Relaxed structures: Al3In

In strained Al3In, one In atom in 9 was replaced by Ga, Sn or Pb. All runs used one cell of 36 atoms, in which the atoms and the lattice normal to the strained plane relaxed.

Al3In (R-3m), under -1.5% of biaxial strain in the (111) plane, relaxed in PBE:
{"group": "R-3m", "cell": {"a": 5.923, "c": 7.593}, "sites": [["Al", "9e", 0, 0.5, 0], ["In", "3a", 0, 0, 0]]}

Ga substituting for In in Al3In (R-3m), under -1.5% of biaxial strain in the (111) plane, 1 in 9, relaxed in PBE:
{"group": "R-3", "cell": {"a": 10.259, "c": 22.631}, "sites": [["Al", "9e", 0, 0.5, 0], ["Al", "18f", 0.0002, 0.1662, 0.7778], ["Al", "18f", 0.0004, 0.1638, 0.1076], ["Al", "18f", 0.0007, 0.8332, 0.5557], ["Al", "18f", 0.0069, 0.5037, 0.6669], ["Ga", "3a", 0, 0, 0], ["In", "6c", 0, 0, 0.3336], ["In", "18f", 0.0003, 0.6681, 0.7789]]}

Sn substituting for In in Al3In (R-3m), under -1.5% of biaxial strain in the (111) plane, 1 in 9, relaxed in PBE:
{"group": "R-3", "cell": {"a": 10.259, "c": 22.807}, "sites": [["Al", "9e", 0, 0.5, 0], ["Al", "18f", 0.0001, 0.8334, 0.2224], ["Al", "18f", 0.0002, 0.8333, 0.8881], ["Al", "18f", 0.0002, 0.1673, 0.4446], ["Al", "18f", 0.0012, 0.5005, 0.3336], ["In", "6c", 0, 0, 0.3335], ["In", "18f", 0.0001, 0.6674, 0.1109], ["Sn", "3a", 0, 0, 0]]}

Pb substituting for In in Al3In (R-3m), under -1.5% of biaxial strain in the (111) plane, 1 in 9, relaxed in PBE:
{"group": "R-3", "cell": {"a": 10.259, "c": 22.968}, "sites": [["Al", "9e", 0, 0.5, 0], ["Al", "18f", 0, 0.1679, 0.7767], ["Al", "18f", 0.0002, 0.1673, 0.4447], ["Al", "18f", 0.0002, 0.8331, 0.885], ["Al", "18f", 0.0053, 0.5026, 0.3337], ["In", "6c", 0, 0, 0.3336], ["In", "18f", 0.0006, 0.6657, 0.7767], ["Pb", "3a", 0, 0, 0]]}
